Crystal record: RbHgInF6 (P312)

RbHgInF6 was built from RbHgGaF6 (P312) by replacing Ga by In.

Our DFT code relaxed the cell in HSE06, with our DFT code's soft PAW datasets, plane waves to 420 eV, Gaussian smearing of 0.02 eV. A copy was also relaxed with r2SCAN (our DFT code), the hybrid HISS+SOC (our DFT code) and the machine-learned potential SevenNet-0.

Computing times, on virtual CPUs of a shared AMD EPYC server
Method | k-points | One run
HSE06 (our DFT code) | 5×5×4 | 1.9 min on 2 CPUs
r2SCAN (our DFT code) | 5×5×4 | 65 s on 1 CPU
SCAN (VASP) | 5×5×4 | not given
HISS+SOC (our DFT code) | 3×3×3 | 6 min on 2 CPUs
HSE06+BSE (VASP) | 5×5×4 | not given
SevenNet-0 | n/a | under 1 s on 1 CPU
One run is the wall time to compute the 9-atom cell from scratch, at fixed geometry with those k-points, plus any analysis of its bands, orbitals and charges, which differs between methods. Semilocal runs correct the energies, forces and stresses of HISS+SOC (our DFT code) for a coarse k-mesh, and a single run's time leaves them out. The time of a method with +BSE in its name includes its semilocal bands and screening, but not the run whose gap it borrows.

HISS is a doubly range-separated hybrid on PBE, with exact exchange only at middle range.

data_RbHgInF6
_symmetry_space_group_name_H-M 'P312'
_symmetry_Int_Tables_number 149
_cell_length_a 5.974
_cell_length_b 5.974
_cell_length_c 5.871
_cell_angle_alpha 90
_cell_angle_beta 90
_cell_angle_gamma 120
loop_
_atom_site_label
_atom_site_fract_x
_atom_site_fract_y
_atom_site_fract_z
F1 0.638 0.0282 0.3047
In1 0.6667 0.3333 0.5
Rb1 0 0 0
Hg1 0.3333 0.6667 0.5

Rb has 6 F at 2.88 Å; In has 6 F at 2.09 Å; Hg has 6 F at 2.32 Å.

Property | HSE06 | r2SCAN | HISS+SOC | SevenNet-0
Band gap (eV) | 4.97 | 3.62 | 5.83 | n/a
Formation energy (eV/atom) | −2.348 | −2.458 | n/a | −2.227
Volume per atom (Å³) | 20.16 | 19.70 | 19.86 | 20.75
Bulk modulus (GPa) | n/a | n/a | 27 | 21
Harmonic-mean electron mass (m_e) | n/a | 0.727 | 0.698 | n/a
Shear modulus (GPa) | n/a | n/a | 10 | 9
Debye temperature from elasticity (K) | n/a | n/a | 179 | 167
Highest TO phonon at Γ (cm⁻¹) | 472 | 470 | 489 | 428

In HSE06 the gap is nearly direct. Excitons were added by the Bethe-Salpeter equation (HSE06+BSE, in VASP), on PBEsol bands moved rigidly to the gap of HSE06. In tests, such excitons' binding energies lay up to 35% above those of published calculations. The ions are held still. In a polar crystal their screening weakens the real binding, at times severalfold if it is well under 1 eV. The equation's k-mesh and limited bands can put its refractive index 5% off, or 10% near the absorption edge. HSE06's gap is often 1 to 3 eV too narrow in a wide-gap crystal, and about 1 eV in a thin film, which puts the excitons too low by as much, and an index up to 15% too high. In HSE06+BSE, the lowest direct exciton's binding energy is 2.08 eV, the lowest bright exciton's energy is 2.93 eV and the mean refractive index at 589 nm is 1.58. The binding energy counts from the smallest direct gap, and that exciton is bright.

At 0 K, HSE06 finds no imaginary vibration at the zone centre.